Relaxed structures: TaSiC2

In TaSiC2, one Si atom in 8 was replaced by B or Al. All runs used one cell of 32 atoms, in which the atoms and the lattice relaxed.

B substituting for Si in TaSiC2 (P63mc), 1 in 8, relaxed in PBE (GPAW):
{"group": "P3m1", "cell": {"a": 6.437, "c": 10.909}, "sites": [["B", "1a", 0, 0, 0.9401], ["C", "1a", 0, 0, 0.7859], ["C", "1b", "1/3", "2/3", 0.2637], ["C", "1c", "2/3", "1/3", 0.4854], ["C", "1c", "2/3", "1/3", 0.9844], ["C", "3d", 0.0025, 0.5012, 0.7605], ["C", "3d", 0.1585, 0.3171, 0.9827], ["C", "3d", 0.1665, 0.3331, 0.4894], ["C", "3d", 0.3291, 0.1646, 0.2599], ["Si", "1b", "1/3", "2/3", 0.4415], ["Si", "3d", 0.0004, 0.5002, 0.9416], ["Si", "3d", 0.3307, 0.1654, 0.441], ["Ta", "1c", "2/3", "1/3", 0.1844], ["Ta", "1c", "2/3", "1/3", 0.6851], ["Ta", "3d", 0.1594, 0.3188, 0.6908], ["Ta", "3d", 0.1689, 0.3377, 0.1799]]}

Al substituting for Si in TaSiC2 (P63mc), 1 in 8, relaxed in PBE (GPAW):
{"group": "P3m1", "cell": {"a": 6.506, "c": 10.982}, "sites": [["Al", "1a", 0, 0, 0.9411], ["C", "1a", 0, 0, 0.7512], ["C", "1b", "1/3", "2/3", 0.2616], ["C", "1c", "2/3", "1/3", 0.486], ["C", "1c", "2/3", "1/3", 0.9887], ["C", "3d", 0.1667, 0.3334, 0.4857], ["C", "3d", 0.1731, 0.3463, 0.9912], ["C", "3d", 0.3335, 0.1667, 0.2608], ["C", "3d", 0.5008, 0.0015, 0.7638], ["Si", "1b", "1/3", "2/3", 0.4412], ["Si", "3d", 0.0032, 0.5016, 0.9436], ["Si", "3d", 0.3335, 0.1668, 0.4399], ["Ta", "1c", "2/3", "1/3", 0.1858], ["Ta", "1c", "2/3", "1/3", 0.687], ["Ta", "3d", 0.1672, 0.3344, 0.1849], ["Ta", "3d", 0.1687, 0.3374, 0.6852]]}
